Crystal record: Zr3Ir2AuAl3 (P-62m)

The starting structure is a calculated one from the Open Quantum Materials Database.

Method
Structure relaxed by r2SCAN in our DFT code. Also run on that structure: the hybrid HSE06 (our DFT code). Relaxed separately: PBEsol (our DFT code) and the machine-learned potential PET-MAD-S 1.6.

Computing times, on virtual CPUs of a shared AMD EPYC server
Method | k-points | One run
r2SCAN (our DFT code) | 5×5×10 | 68 s on 1 CPU
r2SCAN (VASP) | 5×5×10 | not given
PBEsol (our DFT code) | 5×5×10 | 25 s on 1 CPU
r2SCAN+SOC (our DFT code) | 5×5×10 | 2 min on 1 CPU
HSE06 (our DFT code) | 5×5×10 | 70 s on 6 CPUs
PET-MAD-S 1.6 | n/a | under 1 s on 1 CPU
One run is the wall time to compute the 9-atom cell from scratch, at fixed geometry with those k-points, plus any analysis of its bands, orbitals and charges, which differs between methods.

HSE06 tends to make a metal's bands too wide and its moments too large, so a GGA is often nearer to measurement. The density of states is a broadened average over interpolated bands, and can be 20% or more from the value at the Fermi level itself.

Structure
The crystal is hexagonal (P-62m). Its primitive cell in JSON:
{"lattice_angstrom": [[7.2836, 0.0, 0.0], [-3.6418, 6.3078, 0.0], [0.0, 0.0, 3.4697]], "species": ["Al", "Al", "Al", "Zr", "Zr", "Zr", "Ir", "Ir", "Au"], "fractional": [[0.7286, 0.0, 0.5], [0.2714, 0.2714, 0.5], [0.0, 0.7286, 0.5], [0.402, 0.0, 0.0], [0.598, 0.598, 0.0], [0.0, 0.402, 0.0], [0.3333, 0.6667, 0.5], [0.6667, 0.3333, 0.5], [0.0, 0.0, 0.0]]}

Properties
Property | r2SCAN | HSE06 | PBEsol | PET-MAD-S 1.6
Formation energy (eV/atom) | −0.898 | n/a | −0.826 | −0.898
Volume per atom (Å³) | 17.71 | n/a | 17.39 | 17.67
Bulk modulus (GPa) | n/a | n/a | 166 | 153
Density of states at E_F (states/eV per atom) | 0.27 | 0.16 | 0.30 | n/a
Shear modulus (GPa) | n/a | n/a | 70 | 67
Debye temperature from elasticity (K) | n/a | n/a | 340 | 335
Highest phonon at Γ (cm⁻¹) | n/a | n/a | 328 | 319

It has no band gap in r2SCAN, and the states at the Fermi level are mainly Zr d and Ir d. It has none in HSE06 either.

Stability
At 0 K, PBEsol finds no imaginary vibration at the zone centre.